Relaxed structures: Sr2Ca2MgCdP4

A uniaxial stress strained Sr2Ca2MgCdP4 along [100]. Positive strain is tensile. Indices refer to the conventional cell of the ordered crystal (Cm). The atoms and the rest of the lattice relaxed, so that the only stress is the imposed one.

Sr2Ca2MgCdP4 (Cm), -1% uniaxial strain along [100], relaxed in r2SCAN (VASP):
{"group": "Cm", "cell": {"a": 16.53, "b": 4.282, "c": 7.049, "beta": 90.19}, "sites": [["Ca", "2a", 0.0309, 0, 0.3244], ["Ca", "2a", 0.4694, 0.5, 0.8212], ["Cd", "2a", 0.0954, 0.5, 0.6628], ["Mg", "2a", 0.4044, 0, 0.1592], ["P", "2a", 0.0565, 0.5, 0.0349], ["P", "2a", 0.1718, 0, 0.5591], ["P", "2a", 0.3317, 0.5, 0.0655], ["P", "2a", 0.4405, 0, 0.5258], ["Sr", "2a", 0.2002, 0, 0.999], ["Sr", "2a", 0.2992, 0.5, 0.5011]]}

Sr2Ca2MgCdP4 (Cm), -1% uniaxial strain along [100], relaxed in PBEsol (VASP):
{"group": "Cm", "cell": {"a": 16.372, "b": 4.249, "c": 6.942, "beta": 90.1}, "sites": [["Ca", "2a", 0.0306, 0, 0.3252], ["Ca", "2a", 0.4701, 0.5, 0.8218], ["Cd", "2a", 0.0961, 0.5, 0.6622], ["Mg", "2a", 0.4036, 0, 0.1581], ["P", "2a", 0.0573, 0.5, 0.0362], ["P", "2a", 0.1726, 0, 0.5565], ["P", "2a", 0.33, 0.5, 0.0622], ["P", "2a", 0.4405, 0, 0.5287], ["Sr", "2a", 0.1998, 0, 0.9995], ["Sr", "2a", 0.2994, 0.5, 0.5026]]}

Sr2Ca2MgCdP4 (Cm), +1% uniaxial strain along [100], relaxed in r2SCAN (VASP):
{"group": "Cm", "cell": {"a": 16.864, "b": 4.265, "c": 6.974, "beta": 90.16}, "sites": [["Ca", "2a", 0.0301, 0, 0.1796], ["Ca", "2a", 0.4694, 0.5, 0.6758], ["Cd", "2a", 0.4035, 0, 0.338], ["Mg", "2a", 0.0966, 0.5, 0.8423], ["P", "2a", 0.0586, 0.5, 0.4745], ["P", "2a", 0.1689, 0, 0.9392], ["P", "2a", 0.328, 0.5, 0.4457], ["P", "2a", 0.4446, 0, 0.9655], ["Sr", "2a", 0.1996, 0, 0.492], ["Sr", "2a", 0.3007, 0.5, 0.9944]]}

Sr2Ca2MgCdP4 (Cm), +1% uniaxial strain along [100], relaxed in PBEsol (VASP):
{"group": "Cm", "cell": {"a": 16.703, "b": 4.232, "c": 6.867, "beta": 90.09}, "sites": [["Ca", "2a", 0.0293, 0, 0.1788], ["Ca", "2a", 0.4698, 0.5, 0.6749], ["Cd", "2a", 0.4029, 0, 0.3388], ["Mg", "2a", 0.0973, 0.5, 0.8437], ["P", "2a", 0.0584, 0.5, 0.4715], ["P", "2a", 0.1705, 0, 0.9427], ["P", "2a", 0.3272, 0.5, 0.4483], ["P", "2a", 0.4439, 0, 0.964], ["Sr", "2a", 0.1994, 0, 0.4903], ["Sr", "2a", 0.3012, 0.5, 0.9939]]}

Sr2Ca2MgCdP4 (Cm), +2% uniaxial strain along [100], relaxed in r2SCAN (VASP):
{"group": "Cm", "cell": {"a": 17.031, "b": 4.258, "c": 6.939, "beta": 90.15}, "sites": [["Ca", "2a", 0.0305, 0, 0.3241], ["Ca", "2a", 0.4701, 0.5, 0.82], ["Cd", "2a", 0.0971, 0.5, 0.6618], ["Mg", "2a", 0.4029, 0, 0.157], ["P", "2a", 0.0549, 0.5, 0.0342], ["P", "2a", 0.1721, 0, 0.552], ["P", "2a", 0.3309, 0.5, 0.0585], ["P", "2a", 0.4418, 0, 0.5252], ["Sr", "2a", 0.199, 0, 0.0088], ["Sr", "2a", 0.3009, 0.5, 0.5114]]}

Sr2Ca2MgCdP4 (Cm), +2% uniaxial strain along [100], relaxed in PBEsol (VASP):
{"group": "Cm", "cell": {"a": 16.869, "b": 4.224, "c": 6.832, "beta": 90.08}, "sites": [["Ca", "2a", 0.0301, 0, 0.325], ["Ca", "2a", 0.4709, 0.5, 0.8208], ["Cd", "2a", 0.0976, 0.5, 0.6609], ["Mg", "2a", 0.4022, 0, 0.1555], ["P", "2a", 0.0556, 0.5, 0.0358], ["P", "2a", 0.1728, 0, 0.5493], ["P", "2a", 0.3293, 0.5, 0.0548], ["P", "2a", 0.442, 0, 0.5282], ["Sr", "2a", 0.1984, 0, 0.0094], ["Sr", "2a", 0.3011, 0.5, 0.5132]]}

Sr2Ca2MgCdP4 (Cm), +2% uniaxial strain along [100], other dimensions held, relaxed in r2SCAN (VASP):
{"group": "Cm", "cell": {"a": 17.031, "b": 4.274, "c": 7.012, "beta": 90.18}, "sites": [["Ca", "2a", 0.0311, 0, 0.3246], ["Ca", "2a", 0.4695, 0.5, 0.8206], ["Cd", "2a", 0.0964, 0.5, 0.6628], ["Mg", "2a", 0.4034, 0, 0.1582], ["P", "2a", 0.0549, 0.5, 0.0339], ["P", "2a", 0.1717, 0, 0.5551], ["P", "2a", 0.3313, 0.5, 0.0611], ["P", "2a", 0.4419, 0, 0.5248], ["Sr", "2a", 0.1994, 0, 0.0049], ["Sr", "2a", 0.3004, 0.5, 0.5072]]}

Sr2Ca2MgCdP4 (Cm), +2% uniaxial strain along [100], other dimensions held, relaxed in PBEsol (VASP):
{"group": "Cm", "cell": {"a": 16.869, "b": 4.241, "c": 6.904, "beta": 90.09}, "sites": [["Ca", "2a", 0.0307, 0, 0.3254], ["Ca", "2a", 0.4703, 0.5, 0.8212], ["Cd", "2a", 0.0969, 0.5, 0.662], ["Mg", "2a", 0.4028, 0, 0.1567], ["P", "2a", 0.0557, 0.5, 0.0353], ["P", "2a", 0.1724, 0, 0.5525], ["P", "2a", 0.3297, 0.5, 0.0576], ["P", "2a", 0.442, 0, 0.5277], ["Sr", "2a", 0.1988, 0, 0.0056], ["Sr", "2a", 0.3006, 0.5, 0.509]]}
